Relaxed structures: CdZnO2

One point defect at a time was put into CdZnO2: O vacancy (next to 3 Cd and 1 Zn); Cd vacancy. The perfect cell has 36 atoms. Its lattice was held, and the atoms relaxed.

A neutral O vacancy (next to 3 Cd and 1 Zn) in CdZnO2 (P3m1), 36-atom cell, relaxed in r2SCAN (VASP):
{"group": "R3m", "cell": {"a": 10.17, "c": 16.946}, "sites": [["Cd", "9b", 0.0934, 0.1867, 0.3296], ["Cd", "9b", 0.1064, 0.5532, 0.6697], ["Cd", "9b", 0.111, 0.222, 0.6708], ["O", "3a", 0, 0, 0.6155], ["O", "3a", 0, 0, 0.952], ["O", "9b", 0.1099, 0.2198, 0.1355], ["O", "9b", 0.1099, 0.555, 0.132], ["O", "9b", 0.1109, 0.5555, 0.469], ["O", "18c", 0.0038, 0.3428, 0.9511], ["Zn", "3a", 0, 0, 0.1566], ["Zn", "3a", 0, 0, 0.5004], ["Zn", "3a", 0, 0, 0.8358], ["Zn", "18c", 0.0007, 0.3371, 0.1687]]}

A neutral O vacancy (next to 3 Cd and 1 Zn) in CdZnO2 (P3m1), 36-atom cell, relaxed in PBE (VASP):
{"group": "R3m", "cell": {"a": 10.329, "c": 17.107}, "sites": [["Cd", "9b", 0.0939, 0.1877, 0.3306], ["Cd", "9b", 0.1064, 0.5532, 0.6687], ["Cd", "9b", 0.1108, 0.5554, 0.3368], ["O", "3a", 0, 0, 0.6167], ["O", "3a", 0, 0, 0.9523], ["O", "9b", 0.1099, 0.2198, 0.1349], ["O", "9b", 0.1102, 0.5551, 0.133], ["O", "9b", 0.1109, 0.5555, 0.4687], ["O", "18c", 0.0043, 0.3432, 0.9517], ["Zn", "3a", 0, 0, 0.1537], ["Zn", "3a", 0, 0, 0.501], ["Zn", "3a", 0, 0, 0.8355], ["Zn", "18c", 0.0005, 0.3367, 0.1687]]}

A neutral Cd vacancy in CdZnO2 (P3m1), 36-atom cell, spin-polarized, relaxed in r2SCAN (VASP):
{"group": "R3m", "cell": {"a": 10.17, "c": 16.946}, "sites": [["Cd", "3a", 0, 0, 0.1171], ["Cd", "3a", 0, 0, 0.4409], ["Cd", "18c", 0.0095, 0.3423, 0.448], ["O", "3a", 0, 0, 0.2484], ["O", "3a", 0, 0, 0.5713], ["O", "3a", 0, 0, 0.9194], ["O", "9b", 0.2156, 0.1078, 0.7228], ["O", "9b", 0.2186, 0.4371, 0.0619], ["O", "9b", 0.2218, 0.1109, 0.0616], ["O", "18c", 0.0003, 0.3343, 0.245], ["Zn", "9b", 0.2168, 0.1084, 0.6099], ["Zn", "9b", 0.217, 0.1085, 0.9461], ["Zn", "9b", 0.2206, 0.4411, 0.9464]]}
